Relaxed structures: Cd2Zn2S3Te

In Cd2Zn2S3Te, every Cd atom was replaced by Mg or Hg. Each began in the structure of Cd2Zn2S3Te, and the atoms and the lattice relaxed within its symmetry.

Cd2Zn2S3Te (P3m1), relaxed in r2SCAN (our DFT code):
{"group": "P3m1", "cell": {"a": 4.073, "c": 13.664}, "sites": [["Cd", "1c", "2/3", "1/3", 0.2757], ["Cd", "1c", "2/3", "1/3", 0.7459], ["S", "1b", "1/3", "2/3", 0.6787], ["S", "1c", "2/3", "1/3", 0.4598], ["S", "1c", "2/3", "1/3", 0.9322], ["Te", "1b", "1/3", "2/3", 0.1732], ["Zn", "1b", "1/3", "2/3", 0.5082], ["Zn", "1b", "1/3", "2/3", 0.9802]]}

Cd2Zn2S3Te (P3m1), relaxed in LDA (GPAW):
{"group": "P3m1", "cell": {"a": 3.98, "c": 13.389}, "sites": [["Cd", "1c", "2/3", "1/3", 0.276], ["Cd", "1c", "2/3", "1/3", 0.7467], ["S", "1b", "1/3", "2/3", 0.6786], ["S", "1c", "2/3", "1/3", 0.4595], ["S", "1c", "2/3", "1/3", 0.9327], ["Te", "1b", "1/3", "2/3", 0.173], ["Zn", "1b", "1/3", "2/3", 0.5075], ["Zn", "1b", "1/3", "2/3", 0.9801]]}

Cd2Zn2S3Te (P3m1), relaxed in MS0 (VASP):
{"group": "P3m1", "cell": {"a": 4.081, "c": 13.675}, "sites": [["Cd", "1c", "2/3", "1/3", 0.2733], ["Cd", "1c", "2/3", "1/3", 0.746], ["S", "1b", "1/3", "2/3", 0.6788], ["S", "1c", "2/3", "1/3", 0.4581], ["S", "1c", "2/3", "1/3", 0.9325], ["Te", "1b", "1/3", "2/3", 0.1738], ["Zn", "1b", "1/3", "2/3", 0.5088], ["Zn", "1b", "1/3", "2/3", 0.9826]]}

Mg2Zn2S3Te (P3m1), relaxed in r2SCAN (our DFT code):
{"group": "P3m1", "cell": {"a": 4.027, "c": 13.323}, "sites": [["Mg", "1c", "2/3", "1/3", 0.2741], ["Mg", "1c", "2/3", "1/3", 0.7431], ["S", "1b", "1/3", "2/3", 0.6852], ["S", "1c", "2/3", "1/3", 0.4581], ["S", "1c", "2/3", "1/3", 0.9274], ["Te", "1b", "1/3", "2/3", 0.1765], ["Zn", "1b", "1/3", "2/3", 0.5104], ["Zn", "1b", "1/3", "2/3", 0.9791]]}

Mg2Zn2S3Te (P3m1), relaxed in PBEsol (our DFT code):
{"group": "P3m1", "cell": {"a": 4.0, "c": 13.29}, "sites": [["Mg", "1c", "2/3", "1/3", 0.2747], ["Mg", "1c", "2/3", "1/3", 0.7435], ["S", "1b", "1/3", "2/3", 0.6846], ["S", "1c", "2/3", "1/3", 0.459], ["S", "1c", "2/3", "1/3", 0.9281], ["Te", "1b", "1/3", "2/3", 0.1752], ["Zn", "1b", "1/3", "2/3", 0.5103], ["Zn", "1b", "1/3", "2/3", 0.9786]]}

Mg2Zn2S3Te (P3m1), relaxed in LDA (GPAW):
{"group": "P3m1", "cell": {"a": 3.946, "c": 13.163}, "sites": [["Mg", "1c", "2/3", "1/3", 0.275], ["Mg", "1c", "2/3", "1/3", 0.744], ["S", "1b", "1/3", "2/3", 0.6841], ["S", "1c", "2/3", "1/3", 0.4591], ["S", "1c", "2/3", "1/3", 0.9285], ["Te", "1b", "1/3", "2/3", 0.1744], ["Zn", "1b", "1/3", "2/3", 0.5102], ["Zn", "1b", "1/3", "2/3", 0.9787]]}

Mg2Zn2S3Te (P3m1), relaxed in MS0 (VASP):
{"group": "P3m1", "cell": {"a": 4.041, "c": 13.31}, "sites": [["Mg", "1c", "2/3", "1/3", 0.2739], ["Mg", "1c", "2/3", "1/3", 0.743], ["S", "1b", "1/3", "2/3", 0.6855], ["S", "1c", "2/3", "1/3", 0.4574], ["S", "1c", "2/3", "1/3", 0.9273], ["Te", "1b", "1/3", "2/3", 0.1769], ["Zn", "1b", "1/3", "2/3", 0.5099], ["Zn", "1b", "1/3", "2/3", 0.9802]]}

Hg2Zn2S3Te (P3m1), relaxed in r2SCAN (our DFT code):
{"group": "P3m1", "cell": {"a": 4.075, "c": 13.765}, "sites": [["Hg", "1c", "2/3", "1/3", 0.2778], ["Hg", "1c", "2/3", "1/3", 0.748], ["S", "1b", "1/3", "2/3", 0.6761], ["S", "1c", "2/3", "1/3", 0.4597], ["S", "1c", "2/3", "1/3", 0.9332], ["Te", "1b", "1/3", "2/3", 0.172], ["Zn", "1b", "1/3", "2/3", 0.5072], ["Zn", "1b", "1/3", "2/3", 0.9801]]}

Hg2Zn2S3Te (P3m1), relaxed in PBEsol (our DFT code):
{"group": "P3m1", "cell": {"a": 4.042, "c": 13.659}, "sites": [["Hg", "1c", "2/3", "1/3", 0.2785], ["Hg", "1c", "2/3", "1/3", 0.7477], ["S", "1b", "1/3", "2/3", 0.6766], ["S", "1c", "2/3", "1/3", 0.4598], ["S", "1c", "2/3", "1/3", 0.9332], ["Te", "1b", "1/3", "2/3", 0.172], ["Zn", "1b", "1/3", "2/3", 0.507], ["Zn", "1b", "1/3", "2/3", 0.9792]]}

Hg2Zn2S3Te (P3m1), relaxed in LDA (GPAW):
{"group": "P3m1", "cell": {"a": 3.991, "c": 13.53}, "sites": [["Hg", "1c", "2/3", "1/3", 0.2782], ["Hg", "1c", "2/3", "1/3", 0.7486], ["S", "1b", "1/3", "2/3", 0.6757], ["S", "1c", "2/3", "1/3", 0.4599], ["S", "1c", "2/3", "1/3", 0.934], ["Te", "1b", "1/3", "2/3", 0.1713], ["Zn", "1b", "1/3", "2/3", 0.5067], ["Zn", "1b", "1/3", "2/3", 0.9795]]}

Hg2Zn2S3Te (P3m1), relaxed in MS0 (VASP):
{"group": "P3m1", "cell": {"a": 4.089, "c": 13.666}, "sites": [["Hg", "1c", "2/3", "1/3", 0.2743], ["Hg", "1c", "2/3", "1/3", 0.7476], ["S", "1b", "1/3", "2/3", 0.6787], ["S", "1c", "2/3", "1/3", 0.4588], ["S", "1c", "2/3", "1/3", 0.9335], ["Te", "1b", "1/3", "2/3", 0.1736], ["Zn", "1b", "1/3", "2/3", 0.5087], ["Zn", "1b", "1/3", "2/3", 0.979]]}

Mg2Zn2S3Te (P3m1), held on the lattice of Cd2Zn2S3Te, relaxed in r2SCAN (our DFT code):
{"group": "P3m1", "cell": {"a": 4.073, "c": 13.664}, "sites": [["Mg", "1c", "2/3", "1/3", 0.2737], ["Mg", "1c", "2/3", "1/3", 0.7437], ["S", "1b", "1/3", "2/3", 0.6841], ["S", "1c", "2/3", "1/3", 0.4569], ["S", "1c", "2/3", "1/3", 0.927], ["Te", "1b", "1/3", "2/3", 0.1768], ["Zn", "1b", "1/3", "2/3", 0.5112], ["Zn", "1b", "1/3", "2/3", 0.9806]]}

Mg2Zn2S3Te (P3m1), held on the lattice of Cd2Zn2S3Te, relaxed in PBEsol (our DFT code):
{"group": "P3m1", "cell": {"a": 4.036, "c": 13.56}, "sites": [["Mg", "1c", "2/3", "1/3", 0.2747], ["Mg", "1c", "2/3", "1/3", 0.7438], ["S", "1b", "1/3", "2/3", 0.6837], ["S", "1c", "2/3", "1/3", 0.4582], ["S", "1c", "2/3", "1/3", 0.9277], ["Te", "1b", "1/3", "2/3", 0.1753], ["Zn", "1b", "1/3", "2/3", 0.511], ["Zn", "1b", "1/3", "2/3", 0.9796]]}

Mg2Zn2S3Te (P3m1), held on the lattice of Cd2Zn2S3Te, relaxed in LDA (GPAW):
{"group": "P3m1", "cell": {"a": 3.98, "c": 13.391}, "sites": [["Mg", "1c", "2/3", "1/3", 0.2748], ["Mg", "1c", "2/3", "1/3", 0.7442], ["S", "1b", "1/3", "2/3", 0.6834], ["S", "1c", "2/3", "1/3", 0.4584], ["S", "1c", "2/3", "1/3", 0.9283], ["Te", "1b", "1/3", "2/3", 0.1745], ["Zn", "1b", "1/3", "2/3", 0.5108], ["Zn", "1b", "1/3", "2/3", 0.9796]]}

Mg2Zn2S3Te (P3m1), held on the lattice of Cd2Zn2S3Te, relaxed in MS0 (VASP):
{"group": "P3m1", "cell": {"a": 4.08, "c": 13.676}, "sites": [["Mg", "1c", "2/3", "1/3", 0.2737], ["Mg", "1c", "2/3", "1/3", 0.7439], ["S", "1b", "1/3", "2/3", 0.6838], ["S", "1c", "2/3", "1/3", 0.4556], ["S", "1c", "2/3", "1/3", 0.9272], ["Te", "1b", "1/3", "2/3", 0.1775], ["Zn", "1b", "1/3", "2/3", 0.5095], ["Zn", "1b", "1/3", "2/3", 0.9828]]}
